Relaxed structures: BaSrTi2O6

Biaxial strain was applied to BaSrTi2O6 in the (001) plane. Positive strain is tensile. Indices refer to the conventional cell of the ordered crystal (Amm2). On the cubic axes of the simpler crystal in which Sr and Ba aren't told apart, (001) is of the type {110}. The atoms and the rest of the lattice relaxed, so that the only stress is the imposed one.

BaSrTi2O6 (Amm2), relaxed in LDA (our DFT code):
{"group": "Amm2", "cell": {"a": 7.775, "b": 5.518, "c": 5.523}, "sites": [["Ba", "2a", 0, 0, 0.0019], ["O", "2a", 0, 0, 0.5094], ["O", "2b", 0.5, 0, 0.5142], ["O", "8f", 0.2579, 0.2494, 0.2613], ["Sr", "2b", 0.5, 0, 0.9972], ["Ti", "4c", 0.2546, 0, 0.4949]]}

BaSrTi2O6 (Amm2), +1% biaxial strain in the (001) plane, relaxed in PBEsol (VASP):
{"group": "Amm2", "cell": {"a": 7.927, "b": 5.637, "c": 5.561}, "sites": [["Ba", "2a", 0, 0, 0.0005], ["O", "2a", 0, 0, 0.5098], ["O", "2b", 0.5, 0, 0.5153], ["O", "8f", 0.2573, 0.2484, 0.2636], ["Sr", "2b", 0.5, 0, 0.9952], ["Ti", "4c", 0.2546, 0, 0.4913]]}

BaSrTi2O6 (Amm2), +2% biaxial strain in the (001) plane, relaxed in PBEsol (VASP):
{"group": "Amm2", "cell": {"a": 8.006, "b": 5.693, "c": 5.533}, "sites": [["Ba", "2a", 0, 0, 0.0001], ["O", "2a", 0, 0, 0.5094], ["O", "2b", 0.5, 0, 0.515], ["O", "8f", 0.2574, 0.2478, 0.2645], ["Sr", "2b", 0.5, 0, 0.9949], ["Ti", "4c", 0.2548, 0, 0.4903]]}

BaSrTi2O6 (Amm2), +3% biaxial strain in the (001) plane, relaxed in PBEsol (VASP):
{"group": "Amm2", "cell": {"a": 8.084, "b": 5.749, "c": 5.508}, "sites": [["Ba", "2a", 0, 0, 0.9996], ["O", "2a", 0, 0, 0.5091], ["O", "2b", 0.5, 0, 0.515], ["O", "8f", 0.2575, 0.247, 0.2654], ["Sr", "2b", 0.5, 0, 0.9945], ["Ti", "4c", 0.2552, 0, 0.489]]}

BaSrTi2O6 (Amm2), +3% biaxial strain in the (001) plane, relaxed in LDA (our DFT code):
{"group": "Amm2", "cell": {"a": 8.01, "b": 5.683, "c": 5.434}, "sites": [["Ba", "2a", 0, 0, 0.0008], ["O", "2a", 0, 0, 0.5081], ["O", "2b", 0.5, 0, 0.5131], ["O", "8f", 0.258, 0.2483, 0.2637], ["Sr", "2b", 0.5, 0, 0.9965], ["Ti", "4c", 0.2555, 0, 0.4923]]}

BaSrTi2O6 (Amm2), +3% biaxial strain in the (001) plane, relaxed in r2SCAN (our DFT code):
{"group": "Amm2", "cell": {"a": 8.105, "b": 5.787, "c": 5.562}, "sites": [["Ba", "2a", 0, 0, 0.9984], ["O", "2a", 0, 0, 0.5096], ["O", "2b", 0.5, 0, 0.5176], ["O", "8f", 0.2586, 0.2445, 0.2675], ["Sr", "2b", 0.5, 0, 0.9923], ["Ti", "4c", 0.2561, 0, 0.485]]}

BaSrTi2O6 (Amm2), +3% biaxial strain in the (001) plane, other dimensions held, relaxed in PBEsol (VASP):
{"group": "Amm2", "cell": {"a": 8.084, "b": 5.749, "c": 5.591}, "sites": [["Ba", "2a", 0, 0, 0.9978], ["O", "2a", 0, 0, 0.5104], ["O", "2b", 0.5, 0, 0.5179], ["O", "8f", 0.2575, 0.2461, 0.2675], ["Sr", "2b", 0.5, 0, 0.99], ["Ti", "4c", 0.2552, 0, 0.4857]]}
